Relaxed structures: In2GaAlP2As2

The In and Ga atoms of In2GaAlP2As2 were arranged in different patterns on the sites that they share. All patterns used one cell of 16 atoms with 6 of these sites, and the atoms and the lattice relaxed.

In2GaAlP2As2 (Pm), Pm order with 62% unlike pairs, relaxed in PBE (VASP):
{"group": "Pm", "cell": {"a": 6.776, "b": 4.109, "c": 7.154, "beta": 90.28}, "sites": [["Al", "1a", 0.0091, 0, 0.8446], ["As", "1a", 0.6431, 0, 0.8527], ["As", "1b", 0.1131, 0.5, 0.677], ["Ga", "1a", 0.4938, 0, 0.1688], ["In", "1b", 0.505, 0.5, 0.6637], ["In", "1b", 0.9925, 0.5, 0.3212], ["P", "1a", 0.1379, 0, 0.1543], ["P", "1b", 0.6095, 0.5, 0.3177]]}

In2GaAlP2As2 (Cm), relaxed in PBE (VASP):
{"group": "Cm", "cell": {"a": 13.569, "b": 8.258, "c": 9.837, "beta": 133.56}, "sites": [["Al", "4b", 0.3343, 0.2479, 0.1607], ["As", "2a", 0.473, 0, 0.3208], ["As", "2a", 0.4786, 0.5, 0.3321], ["As", "4b", 0.1568, 0.2374, 0.172], ["Ga", "2a", 0.0865, 0, 0.6744], ["Ga", "2a", 0.1681, 0, 0.3377], ["In", "2a", 0.0781, 0.5, 0.6687], ["In", "2a", 0.1762, 0.5, 0.338], ["In", "4b", 0.4113, 0.2512, 0.8301], ["P", "2a", 0.3819, 0, 0.6538], ["P", "2a", 0.4068, 0.5, 0.6714], ["P", "4b", 0.225, 0.2418, 0.8386]]}

In2GaAlP2As2 (P1), relaxed in PBE (VASP):
16
Lattice="0.0309 -6.787 4.1342 -0.0243 6.7775 4.1186 -7.1325 -0.0013 -4.1321" pbc="T T T"
As -4.849 -0.909 -2.085
As -5.981 -4.293 -0.08
P -1.084 -0.79 0.013
Al -5.995 -0.117 -0.006
As -5.918 2.368 0.073
P -2.418 2.673 1.976
Ga -4.746 3.342 2.035
In -4.717 -3.435 2.077
As -4.836 -0.796 2.074
In -2.33 0.084 2.066
P -2.29 -4.196 2.153
Ga -1.199 -3.352 4.119
P -1.105 -0.922 4.114
Al -5.986 -0.014 4.124
In -1.198 3.431 4.129
In -2.327 0.002 6.189

In2GaAlP2As2 (Pm), Pm order with 46% unlike pairs, relaxed in PBE (VASP):
{"group": "Pm", "cell": {"a": 6.796, "b": 4.12, "c": 7.14, "beta": 90.01}, "sites": [["Al", "1a", 0.008, 0, 0.8411], ["As", "1a", 0.6453, 0, 0.8375], ["As", "1b", 0.1131, 0.5, 0.6648], ["Ga", "1b", 0.9928, 0.5, 0.3259], ["In", "1a", 0.4917, 0, 0.1732], ["In", "1b", 0.5045, 0.5, 0.6599], ["P", "1a", 0.1096, 0, 0.1683], ["P", "1b", 0.639, 0.5, 0.3293]]}
